Relaxed structures: Sn3Ge11Si2

In Sn3Ge11Si2, one Ge atom in 33 (site 8 of 11) was replaced by C, Al or Sb. All runs used one cell of 48 atoms, in which the atoms and the lattice relaxed.

Sn3Ge11Si2 (P3m1), relaxed in r2SCAN+rVV10:
{"group": "P3m1", "cell": {"a": 4.092, "c": 26.883}, "sites": [["Ge", "1a", 0, 0, 0.051], ["Ge", "1a", 0, 0, 0.1975], ["Ge", "1a", 0, 0, 0.4532], ["Ge", "1a", 0, 0, 0.5435], ["Ge", "1a", 0, 0, 0.7955], ["Ge", "1b", "1/3", "2/3", 0.333], ["Ge", "1b", "1/3", "2/3", 0.4242], ["Ge", "1b", "1/3", "2/3", 0.8243], ["Ge", "1b", "1/3", "2/3", 0.9156], ["Ge", "1c", "2/3", "1/3", 0.1684], ["Ge", "1c", "2/3", "1/3", 0.6798], ["Si", "1a", 0, 0, 0.7065], ["Si", "1c", "2/3", "1/3", 0.0781], ["Sn", "1a", 0, 0, 0.2952], ["Sn", "1a", 0, 0, 0.953], ["Sn", "1c", "2/3", "1/3", 0.5811]]}

Sn3Ge11Si2 (P3m1), relaxed in revPBE0:
{"group": "P3m1", "cell": {"a": 4.107, "c": 27.125}, "sites": [["Ge", "1a", 0, 0, 0.2047], ["Ge", "1a", 0, 0, 0.4559], ["Ge", "1a", 0, 0, 0.5465], ["Ge", "1a", 0, 0, 0.8017], ["Ge", "1a", 0, 0, 0.9496], ["Ge", "1b", "1/3", "2/3", 0.0834], ["Ge", "1b", "1/3", "2/3", 0.1747], ["Ge", "1b", "1/3", "2/3", 0.5764], ["Ge", "1b", "1/3", "2/3", 0.6678], ["Ge", "1c", "2/3", "1/3", 0.3213], ["Ge", "1c", "2/3", "1/3", 0.8318], ["Si", "1a", 0, 0, 0.2935], ["Si", "1c", "2/3", "1/3", 0.9217], ["Sn", "1a", 0, 0, 0.0473], ["Sn", "1a", 0, 0, 0.7041], ["Sn", "1c", "2/3", "1/3", 0.4197]]}

C substituting for Ge (site 8 of 11) in Sn3Ge11Si2 (P3m1), 1 in 33, relaxed in r2SCAN:
{"group": "P31m", "cell": {"a": 7.052, "c": 26.807}, "sites": [["C", "1a", 0, 0, 0.4533], ["Ge", "1a", 0, 0, 0.0521], ["Ge", "1a", 0, 0, 0.1963], ["Ge", "1a", 0, 0, 0.5294], ["Ge", "1a", 0, 0, 0.7947], ["Ge", "2b", "1/3", "2/3", 0.0513], ["Ge", "2b", "1/3", "2/3", 0.2019], ["Ge", "2b", "1/3", "2/3", 0.4534], ["Ge", "2b", "1/3", "2/3", 0.5433], ["Ge", "2b", "1/3", "2/3", 0.793], ["Ge", "3c", 0, 0.3285, 0.6763], ["Ge", "3c", 0, 0.3367, 0.1701], ["Ge", "3c", 0, 0.6659, 0.8233], ["Ge", "3c", 0, 0.6665, 0.915], ["Ge", "3c", 0, 0.6788, 0.3371], ["Ge", "3c", 0, 0.713, 0.429], ["Si", "1a", 0, 0, 0.7059], ["Si", "2b", "1/3", "2/3", 0.7032], ["Si", "3c", 0, 0.3351, 0.0795], ["Sn", "1a", 0, 0, 0.2929], ["Sn", "1a", 0, 0, 0.9531], ["Sn", "2b", "1/3", "2/3", 0.3014], ["Sn", "2b", "1/3", "2/3", 0.9529], ["Sn", "3c", 0, 0.3222, 0.5769]]}

C substituting for Ge (site 8 of 11) in Sn3Ge11Si2 (P3m1), 1 in 33, relaxed in PBEsol:
{"group": "P31m", "cell": {"a": 7.046, "c": 26.729}, "sites": [["C", "1a", 0, 0, 0.4533], ["Ge", "1a", 0, 0, 0.0529], ["Ge", "1a", 0, 0, 0.1951], ["Ge", "1a", 0, 0, 0.5293], ["Ge", "1a", 0, 0, 0.7948], ["Ge", "2b", "1/3", "2/3", 0.0518], ["Ge", "2b", "1/3", "2/3", 0.202], ["Ge", "2b", "1/3", "2/3", 0.4531], ["Ge", "2b", "1/3", "2/3", 0.5434], ["Ge", "2b", "1/3", "2/3", 0.7926], ["Ge", "3c", 0, 0.3283, 0.6768], ["Ge", "3c", 0, 0.3377, 0.1703], ["Ge", "3c", 0, 0.6657, 0.8225], ["Ge", "3c", 0, 0.6665, 0.9145], ["Ge", "3c", 0, 0.6804, 0.3372], ["Ge", "3c", 0, 0.7148, 0.4294], ["Si", "1a", 0, 0, 0.7057], ["Si", "2b", "1/3", "2/3", 0.7026], ["Si", "3c", 0, 0.3354, 0.0795], ["Sn", "1a", 0, 0, 0.2918], ["Sn", "1a", 0, 0, 0.9537], ["Sn", "2b", "1/3", "2/3", 0.3016], ["Sn", "2b", "1/3", "2/3", 0.9533], ["Sn", "3c", 0, 0.3214, 0.5773]]}

C substituting for Ge (site 8 of 11) in Sn3Ge11Si2 (P3m1), 1 in 33, relaxed in r2SCAN+rVV10:
{"group": "P31m", "cell": {"a": 7.025, "c": 26.707}, "sites": [["C", "1a", 0, 0, 0.4533], ["Ge", "1a", 0, 0, 0.0522], ["Ge", "1a", 0, 0, 0.1962], ["Ge", "1a", 0, 0, 0.5294], ["Ge", "1a", 0, 0, 0.7947], ["Ge", "2b", "1/3", "2/3", 0.0514], ["Ge", "2b", "1/3", "2/3", 0.202], ["Ge", "2b", "1/3", "2/3", 0.4533], ["Ge", "2b", "1/3", "2/3", 0.5433], ["Ge", "2b", "1/3", "2/3", 0.7929], ["Ge", "3c", 0, 0.3285, 0.6764], ["Ge", "3c", 0, 0.3369, 0.1702], ["Ge", "3c", 0, 0.6658, 0.8231], ["Ge", "3c", 0, 0.6665, 0.9148], ["Ge", "3c", 0, 0.679, 0.3372], ["Ge", "3c", 0, 0.7132, 0.4291], ["Si", "1a", 0, 0, 0.7058], ["Si", "2b", "1/3", "2/3", 0.703], ["Si", "3c", 0, 0.3352, 0.0794], ["Sn", "1a", 0, 0, 0.2927], ["Sn", "1a", 0, 0, 0.9532], ["Sn", "2b", "1/3", "2/3", 0.3014], ["Sn", "2b", "1/3", "2/3", 0.953], ["Sn", "3c", 0, 0.322, 0.5771]]}

Al substituting for Ge (site 8 of 11) in Sn3Ge11Si2 (P3m1), 1 in 33, relaxed in r2SCAN:
{"group": "P31m", "cell": {"a": 7.084, "c": 27.123}, "sites": [["Al", "1a", 0, 0, 0.4523], ["Ge", "1a", 0, 0, 0.0509], ["Ge", "1a", 0, 0, 0.1987], ["Ge", "1a", 0, 0, 0.543], ["Ge", "1a", 0, 0, 0.795], ["Ge", "2b", "1/3", "2/3", 0.051], ["Ge", "2b", "1/3", "2/3", 0.1973], ["Ge", "2b", "1/3", "2/3", 0.4515], ["Ge", "2b", "1/3", "2/3", 0.5424], ["Ge", "2b", "1/3", "2/3", 0.7954], ["Ge", "3c", 0, 0.3324, 0.168], ["Ge", "3c", 0, 0.3345, 0.6793], ["Ge", "3c", 0, 0.6632, 0.3337], ["Ge", "3c", 0, 0.6653, 0.4246], ["Ge", "3c", 0, 0.6667, 0.9158], ["Ge", "3c", 0, 0.6668, 0.8251], ["Si", "1a", 0, 0, 0.7066], ["Si", "2b", "1/3", "2/3", 0.7071], ["Si", "3c", 0, 0.3329, 0.0785], ["Sn", "1a", 0, 0, 0.2964], ["Sn", "1a", 0, 0, 0.9534], ["Sn", "2b", "1/3", "2/3", 0.2945], ["Sn", "2b", "1/3", "2/3", 0.9534], ["Sn", "3c", 0, 0.3322, 0.5812]]}

Al substituting for Ge (site 8 of 11) in Sn3Ge11Si2 (P3m1), 1 in 33, relaxed in PBEsol:
{"group": "P31m", "cell": {"a": 7.085, "c": 27.04}, "sites": [["Al", "1a", 0, 0, 0.4518], ["Ge", "1a", 0, 0, 0.0516], ["Ge", "1a", 0, 0, 0.1982], ["Ge", "1a", 0, 0, 0.5428], ["Ge", "1a", 0, 0, 0.7953], ["Ge", "2b", "1/3", "2/3", 0.0517], ["Ge", "2b", "1/3", "2/3", 0.1966], ["Ge", "2b", "1/3", "2/3", 0.4514], ["Ge", "2b", "1/3", "2/3", 0.5426], ["Ge", "2b", "1/3", "2/3", 0.7958], ["Ge", "3c", 0, 0.3323, 0.168], ["Ge", "3c", 0, 0.3345, 0.6802], ["Ge", "3c", 0, 0.663, 0.3335], ["Ge", "3c", 0, 0.6649, 0.4247], ["Ge", "3c", 0, 0.6667, 0.9152], ["Ge", "3c", 0, 0.6669, 0.8243], ["Si", "1a", 0, 0, 0.7065], ["Si", "2b", "1/3", "2/3", 0.7071], ["Si", "3c", 0, 0.3329, 0.0782], ["Sn", "1a", 0, 0, 0.296], ["Sn", "1a", 0, 0, 0.954], ["Sn", "2b", "1/3", "2/3", 0.2938], ["Sn", "2b", "1/3", "2/3", 0.9541], ["Sn", "3c", 0, 0.3321, 0.5818]]}

Al substituting for Ge (site 8 of 11) in Sn3Ge11Si2 (P3m1), 1 in 33, relaxed in r2SCAN+rVV10:
{"group": "P31m", "cell": {"a": 7.056, "c": 27.031}, "sites": [["Al", "1a", 0, 0, 0.4522], ["Ge", "1a", 0, 0, 0.0509], ["Ge", "1a", 0, 0, 0.1987], ["Ge", "1a", 0, 0, 0.5429], ["Ge", "1a", 0, 0, 0.7951], ["Ge", "2b", "1/3", "2/3", 0.0511], ["Ge", "2b", "1/3", "2/3", 0.1973], ["Ge", "2b", "1/3", "2/3", 0.4515], ["Ge", "2b", "1/3", "2/3", 0.5423], ["Ge", "2b", "1/3", "2/3", 0.7954], ["Ge", "3c", 0, 0.3324, 0.168], ["Ge", "3c", 0, 0.3346, 0.6794], ["Ge", "3c", 0, 0.6632, 0.3338], ["Ge", "3c", 0, 0.6651, 0.4246], ["Ge", "3c", 0, 0.6667, 0.9156], ["Ge", "3c", 0, 0.6668, 0.825], ["Si", "1a", 0, 0, 0.7065], ["Si", "2b", "1/3", "2/3", 0.7071], ["Si", "3c", 0, 0.3329, 0.0784], ["Sn", "1a", 0, 0, 0.2964], ["Sn", "1a", 0, 0, 0.9535], ["Sn", "2b", "1/3", "2/3", 0.2943], ["Sn", "2b", "1/3", "2/3", 0.9536], ["Sn", "3c", 0, 0.3323, 0.5813]]}

Al substituting for Ge (site 8 of 11) in Sn3Ge11Si2 (P3m1), 1 in 33, relaxed in HSE06:
{"group": "P31m", "cell": {"a": 7.089, "c": 27.147}, "sites": [["Al", "1a", 0, 0, 0.5473], ["Ge", "1a", 0, 0, 0.2049], ["Ge", "1a", 0, 0, 0.4568], ["Ge", "1a", 0, 0, 0.8011], ["Ge", "1a", 0, 0, 0.9497], ["Ge", "2b", "1/3", "2/3", 0.2046], ["Ge", "2b", "1/3", "2/3", 0.4573], ["Ge", "2b", "1/3", "2/3", 0.548], ["Ge", "2b", "1/3", "2/3", 0.8024], ["Ge", "2b", "1/3", "2/3", 0.9496], ["Ge", "3c", 0, 0.3332, 0.1748], ["Ge", "3c", 0, 0.3333, 0.0839], ["Ge", "3c", 0, 0.3349, 0.5756], ["Ge", "3c", 0, 0.3367, 0.6662], ["Ge", "3c", 0, 0.6654, 0.3207], ["Ge", "3c", 0, 0.6675, 0.8322], ["Si", "1a", 0, 0, 0.2935], ["Si", "2b", "1/3", "2/3", 0.293], ["Si", "3c", 0, 0.667, 0.9218], ["Sn", "1a", 0, 0, 0.047], ["Sn", "1a", 0, 0, 0.7035], ["Sn", "2b", "1/3", "2/3", 0.047], ["Sn", "2b", "1/3", "2/3", 0.7054], ["Sn", "3c", 0, 0.6679, 0.4187]]}

Sb substituting for Ge (site 8 of 11) in Sn3Ge11Si2 (P3m1), 1 in 33, relaxed in r2SCAN:
{"group": "P31m", "cell": {"a": 7.166, "c": 26.982}, "sites": [["Ge", "1a", 0, 0, 0.2037], ["Ge", "1a", 0, 0, 0.4497], ["Ge", "1a", 0, 0, 0.803], ["Ge", "1a", 0, 0, 0.9495], ["Ge", "2b", "1/3", "2/3", 0.2033], ["Ge", "2b", "1/3", "2/3", 0.4554], ["Ge", "2b", "1/3", "2/3", 0.546], ["Ge", "2b", "1/3", "2/3", 0.8044], ["Ge", "2b", "1/3", "2/3", 0.9492], ["Ge", "3c", 0, 0.3332, 0.1751], ["Ge", "3c", 0, 0.3333, 0.0836], ["Ge", "3c", 0, 0.3362, 0.6697], ["Ge", "3c", 0, 0.3558, 0.5785], ["Ge", "3c", 0, 0.6655, 0.3183], ["Ge", "3c", 0, 0.6674, 0.8323], ["Sb", "1a", 0, 0, 0.547], ["Si", "1a", 0, 0, 0.293], ["Si", "2b", "1/3", "2/3", 0.2923], ["Si", "3c", 0, 0.6672, 0.9227], ["Sn", "1a", 0, 0, 0.0476], ["Sn", "1a", 0, 0, 0.7045], ["Sn", "2b", "1/3", "2/3", 0.0475], ["Sn", "2b", "1/3", "2/3", 0.7066], ["Sn", "3c", 0, 0.6612, 0.4173]]}

Sb substituting for Ge (site 8 of 11) in Sn3Ge11Si2 (P3m1), 1 in 33, relaxed in PBEsol:
{"group": "P31m", "cell": {"a": 7.151, "c": 26.933}, "sites": [["Ge", "1a", 0, 0, 0.051], ["Ge", "1a", 0, 0, 0.1976], ["Ge", "1a", 0, 0, 0.5489], ["Ge", "1a", 0, 0, 0.796], ["Ge", "2b", "1/3", "2/3", 0.0513], ["Ge", "2b", "1/3", "2/3", 0.1955], ["Ge", "2b", "1/3", "2/3", 0.4543], ["Ge", "2b", "1/3", "2/3", 0.5448], ["Ge", "2b", "1/3", "2/3", 0.7964], ["Ge", "3c", 0, 0.3322, 0.1678], ["Ge", "3c", 0, 0.3343, 0.6816], ["Ge", "3c", 0, 0.6408, 0.4218], ["Ge", "3c", 0, 0.6626, 0.3306], ["Ge", "3c", 0, 0.6667, 0.916], ["Ge", "3c", 0, 0.6667, 0.8245], ["Sb", "1a", 0, 0, 0.4513], ["Si", "1a", 0, 0, 0.7068], ["Si", "2b", "1/3", "2/3", 0.7074], ["Si", "3c", 0, 0.3327, 0.0774], ["Sn", "1a", 0, 0, 0.2961], ["Sn", "1a", 0, 0, 0.9531], ["Sn", "2b", "1/3", "2/3", 0.293], ["Sn", "2b", "1/3", "2/3", 0.9532], ["Sn", "3c", 0, 0.3374, 0.5827]]}

Sb substituting for Ge (site 8 of 11) in Sn3Ge11Si2 (P3m1), 1 in 33, relaxed in r2SCAN+rVV10:
{"group": "P31m", "cell": {"a": 7.136, "c": 26.882}, "sites": [["Ge", "1a", 0, 0, 0.0506], ["Ge", "1a", 0, 0, 0.1974], ["Ge", "1a", 0, 0, 0.5497], ["Ge", "1a", 0, 0, 0.7963], ["Ge", "2b", "1/3", "2/3", 0.0509], ["Ge", "2b", "1/3", "2/3", 0.1957], ["Ge", "2b", "1/3", "2/3", 0.4541], ["Ge", "2b", "1/3", "2/3", 0.5445], ["Ge", "2b", "1/3", "2/3", 0.7966], ["Ge", "3c", 0, 0.3324, 0.1679], ["Ge", "3c", 0, 0.3344, 0.6815], ["Ge", "3c", 0, 0.6425, 0.4216], ["Ge", "3c", 0, 0.6633, 0.3305], ["Ge", "3c", 0, 0.6666, 0.9162], ["Ge", "3c", 0, 0.6667, 0.8248], ["Sb", "1a", 0, 0, 0.4523], ["Si", "1a", 0, 0, 0.707], ["Si", "2b", "1/3", "2/3", 0.7076], ["Si", "3c", 0, 0.3327, 0.0775], ["Sn", "1a", 0, 0, 0.2959], ["Sn", "1a", 0, 0, 0.9525], ["Sn", "2b", "1/3", "2/3", 0.2933], ["Sn", "2b", "1/3", "2/3", 0.9527], ["Sn", "3c", 0, 0.3383, 0.5826]]}

Sb substituting for Ge (site 8 of 11) in Sn3Ge11Si2 (P3m1), 1 in 33, relaxed in HSE06:
{"group": "P31m", "cell": {"a": 7.147, "c": 27.082}, "sites": [["Ge", "1a", 0, 0, 0.2039], ["Ge", "1a", 0, 0, 0.4494], ["Ge", "1a", 0, 0, 0.8029], ["Ge", "1a", 0, 0, 0.9499], ["Ge", "2b", "1/3", "2/3", 0.2034], ["Ge", "2b", "1/3", "2/3", 0.4554], ["Ge", "2b", "1/3", "2/3", 0.5459], ["Ge", "2b", "1/3", "2/3", 0.804], ["Ge", "2b", "1/3", "2/3", 0.9497], ["Ge", "3c", 0, 0.3332, 0.1742], ["Ge", "3c", 0, 0.3333, 0.0827], ["Ge", "3c", 0, 0.3355, 0.67], ["Ge", "3c", 0, 0.3538, 0.5788], ["Ge", "3c", 0, 0.6655, 0.3188], ["Ge", "3c", 0, 0.6672, 0.8329], ["Sb", "1a", 0, 0, 0.5464], ["Si", "1a", 0, 0, 0.2928], ["Si", "2b", "1/3", "2/3", 0.2921], ["Si", "3c", 0, 0.6671, 0.9228], ["Sn", "1a", 0, 0, 0.0476], ["Sn", "1a", 0, 0, 0.7049], ["Sn", "2b", "1/3", "2/3", 0.0475], ["Sn", "2b", "1/3", "2/3", 0.7066], ["Sn", "3c", 0, 0.6609, 0.4174]]}
